Crystal record: LaN2 (C2/c)

The starting structure is a calculated one, made by putting other elements into a structure from the Materials Project or the Crystallography Open Database and relaxing it with the learned potential PET-OMat.

How was it computed?
We optimised the atoms and lattice with plane-wave r2SCAN, keeping the symmetry. For comparison we relaxed it with the hybrid HSE06.

Computing times, on virtual CPUs of a shared Intel Xeon server
Method | k-points | One run
r2SCAN | 11×11×6 | 97 s on 1 CPU
r2SCAN+SOC | 11×11×6 | 96 s on 2 CPUs
HSE06 | 9×9×5 | 67 s on 4 CPUs
HISS+SOC | 9×9×5 | 2.9 min on 16 CPUs
One run is the wall time to compute the 6-atom cell from scratch, at fixed geometry with those k-points, plus any analysis of its bands, orbitals and charges, which differs between methods.

The plasma energy is the unscreened one, from the bands' slopes on the Fermi surface, which was sampled on a fine grid of its own, and not on the k-mesh. It is not the plasmon's energy, which is shifted by transitions between bands. Among metals that have been measured, Drude fits to optical data mostly come within 10% of such values for simple and noble metals. They are up to about 40% lower for transition metals and their compounds, and lower still for strongly correlated ones. The mean over directions is a root mean square. The resistivity is only the part that phonons cause in a perfect, ordered crystal, by the Boltzmann equation with harmonic phonons and no thermal expansion. In tests, half of 74 compounds measured 1.1 to 2 times r2SCAN's value, or 1.2 to 2.1 times PBEsol's, in part from their defects. A quarter measured more, carbides often several times as much, and a few about a third less than was computed. The mean over directions is the inverse of the mean conductivity, and is near a polycrystal's value. HSE06 tends to make a metal's bands too wide and its moments too large, so a GGA is often nearer to measurement.

Where are the atoms?
The crystal is monoclinic (C2/c). Its primitive cell in extended XYZ format, in Å:
6
Lattice="3.3639 -2.0625 -0.0284 3.3639 2.0625 -0.0284 -1.4671 0 6.3471" pbc="T T T"
N 3.312 -0.544 5.974
N 1.949 0.544 0.316
N 1.215 -0.544 3.49
N 4.045 0.544 2.8
La 2.997 -1.199 1.558
La 2.264 1.199 4.732

What is known of its stability?
At 0 K, r2SCAN finds no imaginary vibration in a supercell of 192 atoms.

What does the calculation predict?
Property | Method and value
Formation energy (eV/atom) | r2SCAN gives −1.049, HSE06 gives −0.812
Volume per atom (Å³) | r2SCAN gives 14.65, HSE06 gives 14.54
Resistivity from phonons at 300 K (mean over directions), in μΩ cm | r2SCAN gives 25.2
Drude plasma energy (mean over directions), in eV | r2SCAN gives 4.92

It has no band gap in r2SCAN, and the states at the Fermi level are mainly N p. It has none in HSE06 or HISS+SOC either.